GaAlSb2 (P63mc)

This crystal was modelled from GaAlN2 (P63mc; itself made from GaN by substitution) by replacing N by Sb.

VASP relaxed the cell in r2SCAN+D3(BJ), with PBE PAW potentials (Al, Ga_d, Sb), a 520 eV cutoff, Gaussian smearing of 0.1 eV. That geometry also served for the hybrid HSE06+D3(BJ) (VASP) and mTASK (VASP). A copy was also relaxed with rev-vdW-DF2 (VASP).

Computing times, on virtual CPUs of a shared Intel Xeon server
Method | k-points | One run
r2SCAN+D3(BJ) (VASP) | 10×10×3 | 3.2 min on 1 CPU
rev-vdW-DF2 (VASP) | 10×10×3 | 1.9 min on 2 CPUs
r2SCAN (VASP) | 10×10×3 | 6.8 min on 1 CPU
mTASK (VASP) | 10×10×3 | 3.2 min on 1 CPU
HSE06+D3(BJ) (VASP) | 10×10×4 | 34 min on 16 CPUs
One run is the wall time to compute the 8-atom cell from scratch, at fixed geometry with those k-points, plus any analysis of its bands, orbitals and charges, which differs between methods. HSE06+D3(BJ) (VASP) takes its exact exchange from every second k-point along each axis.

A machine-learned potential finds that this structure, once disturbed, distorts and gains at least 196 meV per atom. In a related crystal, the density of states at E_F still moved on a denser k-mesh. HSE06+D3(BJ) tends to make a metal's bands too wide and its moments too large, so a GGA is often nearer to measurement. mTASK is a more strongly nonlocal form of the meta-GGA TASK, made for the gaps of low-dimensional materials. The density of states is a broadened average over interpolated bands, and can be 20% or more from the value at the Fermi level itself.

The crystal is hexagonal (P63mc). Its primitive cell in POSCAR format:
GaAlSb2
1.0
4.2565 0 0
-2.1283 3.6863 0
0 0 14.0828
Sb Al Ga
4 2 2
Direct
0.3333 0.6667 0.8562
0 0 0.5934
0.6667 0.3333 0.3562
0 0 0.0934
0 0 0.2845
0 0 0.7845
0.3333 0.6667 0.5259
0.6667 0.3333 0.0259

Property | Method and value
Formation energy (eV/atom) | r2SCAN+D3(BJ) gives 0.052, rev-vdW-DF2 gives 0.063
Volume per atom (Å³) | r2SCAN+D3(BJ) gives 27.62, rev-vdW-DF2 gives 28.16
Density of states at E_F (states/eV per atom) | r2SCAN+D3(BJ) gives 0.24, HSE06+D3(BJ) gives 0.15, rev-vdW-DF2 gives 0.37, mTASK gives 0.14

It has no band gap in r2SCAN+D3(BJ). It has none in HSE06+D3(BJ) either.

In r2SCAN+D3(BJ) it is unstable against its elements.